Relaxed structures: TiCo

One point defect at a time was put into TiCo: Ti vacancy; Co vacancy. The perfect cell has 32 atoms. Its lattice was held, and the atoms relaxed.

A neutral Ti vacancy in TiCo (Pnma), 32-atom cell, relaxed in r2SCAN:
31
Lattice="0 -8.1835 0 -5.2236 -4.0918 -4.8596 5.2236 4.0918 -4.8596" pbc="T T T"
Ti -1.604 -7.161 -7.923
Co -0.418 -5.08 -7.939
Ti -1.809 -3.069 -7.863
Co -0.418 -1.057 -7.939
Co 0.821 -7.161 -7.268
Ti 1.803 -5.037 -6.648
Ti 1.803 -1.101 -6.648
Co 0.261 -3.069 -6.473
Co -2.289 -3.069 -5.568
Co 2.933 -3.069 -5.628
Co 3.043 1.023 -5.639
Co -2.438 -7.161 -5.45
Ti -0.923 -5.146 -5.434
Ti 4.436 -1.094 -5.421
Ti -0.923 -0.992 -5.434
Ti 4.436 3.14 -5.421
Ti 0.885 -7.161 -4.446
Co -3.403 -9.484 -4.219
Ti -4.404 -7.161 -4.156
Co 2.28 -5.138 -4.153
Co -3.403 -4.838 -4.219
Ti 0.877 -3.069 -4.211
Co 2.28 -0.999 -4.153
Ti -1.611 -7.161 -3.073
Co -0.233 -5.17 -3.11
Ti -1.794 -3.069 -3.116
Co -0.233 -0.968 -3.11
Ti 1.793 -5.016 -1.849
Ti 1.793 -1.121 -1.849
Co 0.283 -3.069 -1.641
Co 0.546 -7.161 -1.289

A neutral Ti vacancy in TiCo (Pnma), 32-atom cell, relaxed in PBEsol:
31
Lattice="0 -8.1332 0 -5.1982 -4.0666 -4.8344 5.1982 4.0666 -4.8344" pbc="T T T"
Ti -1.587 -7.117 -7.887
Co -0.437 -5.044 -7.883
Co -0.437 -1.055 -7.883
Ti -1.807 -3.05 -7.837
Co 0.798 -7.117 -7.176
Ti 1.787 -4.999 -6.631
Ti 1.787 -1.1 -6.631
Co 0.245 -3.05 -6.439
Co 2.918 -3.05 -5.601
Co 3.032 1.017 -5.61
Co -2.248 -3.05 -5.539
Co -2.426 -7.117 -5.406
Ti -0.921 -5.121 -5.387
Ti 4.42 -1.091 -5.396
Ti -0.921 -0.979 -5.387
Ti 4.42 3.124 -5.396
Ti 0.882 -7.117 -4.458
Co -3.44 -9.474 -4.213
Co -3.44 -4.759 -4.213
Ti 0.876 -3.05 -4.191
Ti -4.374 -7.117 -4.135
Co 2.277 -5.104 -4.144
Co 2.277 -0.996 -4.144
Co -0.203 -5.142 -3.09
Ti -1.79 -3.05 -3.103
Co -0.203 -0.958 -3.09
Ti -1.579 -7.117 -3.047
Ti 1.8 -4.991 -1.839
Ti 1.8 -1.109 -1.839
Co 0.282 -3.05 -1.644
Co 0.56 -7.117 -1.263

A neutral Ti vacancy in TiCo (Pnma), 32-atom cell, relaxed in r2SCAN+rVV10:
31
Lattice="0 -8.1745 0 -5.1795 -4.0873 -4.8571 5.1795 4.0873 -4.8571" pbc="T T T"
Ti -1.596 -7.153 -7.922
Co -0.428 -5.07 -7.927
Ti -1.81 -3.065 -7.86
Co -0.428 -1.061 -7.927
Co 0.809 -7.153 -7.249
Ti 1.796 -5.035 -6.644
Ti 1.796 -1.096 -6.644
Co 0.276 -3.065 -6.481
Co -2.253 -3.065 -5.564
Co 2.911 -3.065 -5.619
Co 3.039 1.022 -5.627
Co -2.41 -7.153 -5.444
Ti -0.905 -5.142 -5.431
Ti 4.413 -1.109 -5.408
Ti -0.905 -0.989 -5.431
Ti 4.413 3.153 -5.408
Ti 0.865 -7.153 -4.454
Co -3.372 -9.477 -4.218
Ti -4.372 -7.153 -4.153
Co 2.246 -5.135 -4.158
Co -3.372 -4.829 -4.218
Ti 0.86 -3.065 -4.207
Co 2.246 -0.996 -4.158
Ti -1.609 -7.153 -3.069
Co -0.247 -5.161 -3.102
Ti -1.788 -3.065 -3.118
Co -0.247 -0.97 -3.102
Ti 1.784 -5.006 -1.85
Ti 1.784 -1.125 -1.85
Co 0.287 -3.065 -1.643
Co 0.55 -7.153 -1.323

A neutral Co vacancy in TiCo (Pnma), 32-atom cell, relaxed in r2SCAN:
31
Lattice="0 -8.1835 0 -5.2236 -4.0918 -4.8596 5.2236 4.0918 -4.8596" pbc="T T T"
Co -0.339 -5.122 -8.024
Co -0.339 -1.016 -8.024
Ti -1.733 -7.161 -7.896
Ti -1.781 -3.069 -7.885
Ti 1.768 -5.142 -6.664
Ti 1.768 -0.996 -6.664
Co 0.329 -3.069 -6.545
Co -2.379 -7.161 -5.567
Co -2.301 -3.069 -5.599
Co 2.896 -3.069 -5.633
Co 3.057 1.023 -5.59
Ti -0.892 -5.117 -5.52
Ti 4.377 -1.066 -5.523
Ti -0.892 -1.021 -5.52
Ti 4.377 3.112 -5.523
Ti 0.863 -3.069 -4.251
Ti -4.386 -11.252 -4.183
Ti -4.389 -7.161 -4.215
Ti 0.88 -7.161 -4.203
Co -2.934 -9.237 -4.06
Co -2.934 -5.084 -4.06
Co 2.265 -5.14 -4.139
Co 2.265 -0.998 -4.139
Co -0.291 -5.128 -3.223
Co -0.291 -1.009 -3.223
Ti -1.745 -7.161 -3.094
Ti -1.7 -3.069 -3.071
Ti 1.749 -5.1 -1.798
Ti 1.749 -1.038 -1.798
Co 0.345 -7.161 -1.669
Co 0.325 -3.069 -1.676

A neutral Co vacancy in TiCo (Pnma), 32-atom cell, relaxed in PBEsol:
31
Lattice="0 -8.1332 0 -5.1982 -4.0666 -4.8344 5.1982 4.0666 -4.8344" pbc="T T T"
Co -0.327 -5.091 -7.984
Co -0.327 -1.008 -7.984
Ti -1.77 -3.05 -7.853
Ti -1.715 -7.117 -7.845
Ti 1.751 -5.123 -6.625
Ti 1.751 -0.977 -6.625
Co 0.324 -3.05 -6.51
Co -2.291 -3.05 -5.572
Co 2.87 -3.05 -5.598
Co 3.032 1.017 -5.558
Co -2.381 -7.117 -5.545
Ti -0.886 -5.095 -5.495
Ti 4.353 -1.059 -5.492
Ti -0.886 -1.005 -5.495
Ti 4.353 3.092 -5.492
Ti -4.36 -11.183 -4.159
Ti -4.367 -7.117 -4.188
Ti 0.869 -7.117 -4.199
Ti 0.86 -3.05 -4.225
Co 2.263 -5.105 -4.115
Co 2.263 -0.995 -4.115
Co -2.909 -9.179 -4.043
Co -2.909 -5.054 -4.043
Co -0.285 -5.099 -3.206
Co -0.285 -1.001 -3.206
Ti -1.738 -7.117 -3.069
Ti -1.69 -3.05 -3.058
Ti 1.738 -5.071 -1.789
Ti 1.738 -1.029 -1.789
Co 0.337 -7.117 -1.658
Co 0.313 -3.05 -1.667

A neutral Co vacancy in TiCo (Pnma), 32-atom cell, relaxed in r2SCAN+rVV10:
31
Lattice="0 -8.1745 0 -5.1795 -4.0873 -4.8571 5.1795 4.0873 -4.8571" pbc="T T T"
Co -0.351 -5.113 -8.015
Co -0.351 -1.018 -8.015
Ti -1.724 -7.153 -7.887
Ti -1.779 -3.065 -7.882
Ti 1.759 -5.145 -6.661
Ti 1.759 -0.986 -6.661
Co 0.344 -3.065 -6.551
Co -2.345 -7.153 -5.556
Co -2.264 -3.065 -5.589
Co 2.881 -3.065 -5.621
Co 3.047 1.022 -5.581
Ti -0.87 -5.113 -5.515
Ti 4.351 -1.069 -5.518
Ti -0.87 -1.017 -5.515
Ti 4.351 3.112 -5.518
Ti -4.355 -11.24 -4.178
Ti -4.36 -7.153 -4.217
Ti 0.854 -7.153 -4.219
Ti 0.848 -3.065 -4.247
Co -2.922 -9.228 -4.066
Co -2.922 -5.077 -4.066
Co 2.23 -5.136 -4.149
Co 2.23 -0.995 -4.149
Co -0.303 -5.123 -3.207
Co -0.303 -1.008 -3.207
Ti -1.742 -7.153 -3.085
Ti -1.691 -3.065 -3.068
Ti 1.746 -5.094 -1.799
Ti 1.746 -1.037 -1.799
Co 0.359 -7.153 -1.674
Co 0.338 -3.065 -1.682
